Relaxed structures: La2ScZn

Films of La2ScZn with (110) faces were cut to different thicknesses. Each has the bulk's composition, and bare surfaces. The in-plane lattice was held at the bulk's, and all atoms relaxed.

The (110) surface of La2ScZn (P4mm), 5.0 Å film, relaxed in r2SCAN:
8
Lattice="8.7983 0 0 0 5.0472 0 0 0 15.5006" pbc="T T F"
La 8.662 2.524 6.377
Zn 6.753 0 6.495
Sc 5.345 2.524 6.67
La 2.792 0 6.792
La 2.792 2.524 8.708
Sc 5.345 0 8.83
Zn 6.753 2.524 9.006
La 8.662 0 9.124

The (110) surface of La2ScZn (P4mm), 5.0 Å film, relaxed in PBEsol:
8
Lattice="8.3051 0 0 0 5.0015 0 0 0 15.5006" pbc="T T F"
La 0.01 2.501 6.43
Zn 6.424 0 6.54
La 2.568 0 6.581
Sc 4.925 2.501 6.726
Sc 4.925 0 8.774
La 2.568 2.501 8.919
Zn 6.424 2.501 8.96
La 0.01 0 9.071

The (110) surface of La2ScZn (P4mm), 7.5 Å film, relaxed in r2SCAN:
12
Lattice="8.7983 0 0 0 5.0472 0 0 0 18.0012" pbc="T T F"
La 8.619 2.524 6.396
La 2.829 0 6.582
Zn 6.643 0 6.561
Sc 5.271 2.524 6.797
La 0.185 0 9.001
Sc 5.244 0 9.001
La 2.82 2.524 9.001
Zn 6.885 2.524 9.001
Sc 5.271 2.524 11.204
La 2.829 0 11.419
Zn 6.643 0 11.44
La 8.619 2.524 11.605

The (110) surface of La2ScZn (P4mm), 7.5 Å film, relaxed in PBEsol:
12
Lattice="8.3051 0 0 0 5.0015 0 0 0 18.0012" pbc="T T F"
La 8.228 2.501 6.391
La 2.626 0 6.638
Zn 6.289 0 6.57
Sc 4.932 2.501 6.808
La 0.168 0 9.001
Sc 4.934 0 9.001
La 2.603 2.501 9.001
Zn 6.536 2.501 9.001
Sc 4.932 2.501 11.193
La 2.626 0 11.363
Zn 6.289 0 11.432
La 8.228 2.501 11.61

The (110) surface of La2ScZn (P4mm), 10.0 Å film, relaxed in r2SCAN:
16
Lattice="8.7983 0 0 0 5.0472 0 0 0 20.5018" pbc="T T F"
La 8.498 2.524 6.293
La 2.93 0 6.54
Zn 6.556 0 6.544
Sc 5.298 2.524 6.917
La 2.676 2.524 8.821
La 0.113 0 8.907
Sc 5.314 0 9.073
Zn 6.923 2.524 9.12
Zn 6.923 0 11.382
Sc 5.314 2.524 11.429
La 0.113 2.524 11.595
La 2.676 0 11.681
Sc 5.298 0 13.585
La 2.93 2.524 13.961
Zn 6.556 2.524 13.958
La 8.498 0 14.209

The (110) surface of La2ScZn (P4mm), 10.0 Å film, relaxed in PBEsol:
16
Lattice="8.3051 0 0 0 5.0015 0 0 0 20.5018" pbc="T T F"
La 8.129 2.501 6.294
La 2.672 0 6.632
Zn 6.228 0 6.582
Sc 4.976 2.501 6.866
La 0.142 0 8.942
La 2.515 2.501 8.874
Sc 4.96 0 9.088
Zn 6.537 2.501 9.092
Zn 6.537 0 11.41
Sc 4.96 2.501 11.414
La 2.515 0 11.628
La 0.142 2.501 11.559
Sc 4.976 0 13.636
La 2.672 2.501 13.87
Zn 6.228 2.501 13.92
La 8.129 0 14.208
